Relaxed structures: ScNbPd6

One point defect at a time was put into ScNbPd6: Nb-on-Sc antisite; Nb vacancy. The perfect cell has 32 atoms. Its lattice was held, and the atoms relaxed.

A neutral Nb-on-Sc antisite in ScNbPd6 (P4/mmm), 32-atom cell, relaxed in r2SCAN:
{"group": "I4/mmm", "cell": {"a": 7.893, "c": 15.863}, "sites": [["Nb", "2a", 0, 0, 0], ["Nb", "4d", 0, 0.5, 0.25], ["Nb", "4e", 0, 0, 0.2514], ["Pd", "8f", 0.25, 0.25, 0.25], ["Pd", "8h", 0.2467, 0.2467, 0], ["Pd", "16n", 0, 0.2474, 0.127], ["Pd", "16n", 0, 0.2505, 0.3728], ["Sc", "2b", 0, 0, 0.5], ["Sc", "4c", 0, 0.5, 0]]}

A neutral Nb-on-Sc antisite in ScNbPd6 (P4/mmm), 32-atom cell, relaxed in PBEsol:
{"group": "I4/mmm", "cell": {"a": 7.841, "c": 15.739}, "sites": [["Nb", "2a", 0, 0, 0], ["Nb", "4d", 0, 0.5, 0.25], ["Nb", "4e", 0, 0, 0.2514], ["Pd", "8f", 0.25, 0.25, 0.25], ["Pd", "8h", 0.2468, 0.2468, 0], ["Pd", "16n", 0, 0.2473, 0.127], ["Pd", "16n", 0, 0.2505, 0.3727], ["Sc", "2b", 0, 0, 0.5], ["Sc", "4c", 0, 0.5, 0]]}

A neutral Nb vacancy in ScNbPd6 (P4/mmm), 32-atom cell, relaxed in r2SCAN:
{"group": "I4/mmm", "cell": {"a": 7.893, "c": 15.863}, "sites": [["Nb", "2b", 0, 0, 0.5], ["Nb", "4c", 0, 0.5, 0], ["Pd", "8f", 0.25, 0.25, 0.25], ["Pd", "8h", 0.2483, 0.2483, 0.5], ["Pd", "16n", 0, 0.2488, 0.3782], ["Pd", "16n", 0, 0.2518, 0.1214], ["Sc", "4d", 0, 0.5, 0.25], ["Sc", "4e", 0, 0, 0.2479]]}

A neutral Nb vacancy in ScNbPd6 (P4/mmm), 32-atom cell, relaxed in PBEsol:
{"group": "I4/mmm", "cell": {"a": 7.841, "c": 15.739}, "sites": [["Nb", "2b", 0, 0, 0.5], ["Nb", "4c", 0, 0.5, 0], ["Pd", "8f", 0.25, 0.25, 0.25], ["Pd", "8h", 0.2489, 0.2489, 0.5], ["Pd", "16n", 0, 0.249, 0.3782], ["Pd", "16n", 0, 0.2513, 0.1215], ["Sc", "4d", 0, 0.5, 0.25], ["Sc", "4e", 0, 0, 0.248]]}
